Relaxed structures: Mn3Co4

The crystal structure of Mn3Co4 was changed from I4/mmm to I4mm or R3m. The composition was held, and the atoms and the lattice relaxed within each structure's symmetry.

Mn3Co4 (I4/mmm), spin-polarized, relaxed in r2SCAN (VASP):
{"group": "I4/mmm", "cell": {"a": 2.852, "c": 20.102}, "sites": [["Co", "4e", 0, 0, 0.2815], ["Co", "4e", 0, 0, 0.4294], ["Mn", "2a", 0, 0, 0], ["Mn", "4e", 0, 0, 0.1407]]}

Mn3Co4 (I4mm), spin-polarized, relaxed in PBEsol (VASP):
{"group": "I4mm", "cell": {"a": 2.757, "c": 19.858}, "sites": [["Co", "2a", 0, 0, 0.1428], ["Co", "2a", 0, 0, 0.286], ["Co", "2a", 0, 0, 0.4296], ["Co", "2a", 0, 0, 0.7143], ["Mn", "2a", 0, 0, 0.0022], ["Mn", "2a", 0, 0, 0.571], ["Mn", "2a", 0, 0, 0.8577]]}
